Er2Ni3B6 (Cmmm)

The starting structure is Materials Project mp-4071.

VASP relaxed the atoms and the lattice in PBE, with PBE PAW potentials (B, Ni_pv, Er_3), a 520 eV cutoff, Gaussian smearing of 0.1 eV and 5×5×8 k-points along the computed cell's own vectors. The spins are collinear and spin–orbit coupling is left out, so no moment has an orbital part. An atom's moment is the part within a sphere round it, so the atoms' moments needn't add up to the cell's.

Computing times, on virtual CPUs of a shared Intel Xeon server
Method | k-points | Work | Runs | Total CPU time
PBE (VASP) | 5×5×8 | 1 cell of 11 atoms, relaxed | 6 | 2.8 h
A total includes any relaxation, mostly from another method's geometry, and further runs for band edges, spin states, other properties or references, whose cells and meshes can differ.

The 4f electrons of Er are frozen in the core, as in Er³⁺, so no computed moment includes theirs. By Hund's rules the free ion has 9 μB, from spin and orbit together, and a crystal's field can lower that. The PBE formation energy is against the pure elements, each relaxed by the same method, and has no fitted corrections. In a test on known compounds, such values lay typically 0.05 eV per atom from measured enthalpies, and over 0.18 in one case of ten. It doesn't show whether the crystal is stable against other compounds.

The crystal is orthorhombic, Cmmm (No. 65), with a = 7.674 Å, b = 8.613 Å, c = 3.451 Å. These and the sites are of the conventional cell, and the computed one has 11 atoms.

Element | Site | Position | Spin moment in PBE, without the 4f electrons of Er (μB)
B | 4h | 0.1127, 0, 1/2 | 0.00
B | 8q | 0.2654, 0.1502, 1/2 | 0.00
Ni | 4g | 0.2725, 0, 0 | 0.00
Ni | 2c | 0, 1/2, 1/2 | 0.00
Er | 4i | 0, 0.2243, 0 | 0.00

Property | Method and value
Net spin moment of the 11-atom cell, without the 4f electrons of Er | PBE gives 0.00 μB
Formation energy | PBE gives −0.588 eV/atom
Volume | PBE gives 10.37 Å³ per atom

In PBE the state given has no atom with a moment of 0.1 μB or more, and no gap or one of under 0.1 eV. Its spins started with sizes of 1.5 μB on Ni. The crystal was first relaxed from a start with parallel spins, and two other patterns of signs were then tried at that geometry. Both ended with much the same moments as the first. An order that wasn't tried may lie lower. The relaxation kept the symmetry of the atoms and their starting spins. Any distortions of under 0.02 Å were then averaged out.

The measured lattice constant a is 7.701 Å (Crystallography Open Database entry 1511600, 1989), while PBE gives 7.674 Å. The measured lattice constant b is 8.632 Å (Crystallography Open Database entry 1511600, 1989), while PBE gives 8.613 Å. The measured lattice constant c is 3.462 Å (Crystallography Open Database entry 1511600, 1989), while PBE gives 3.451 Å.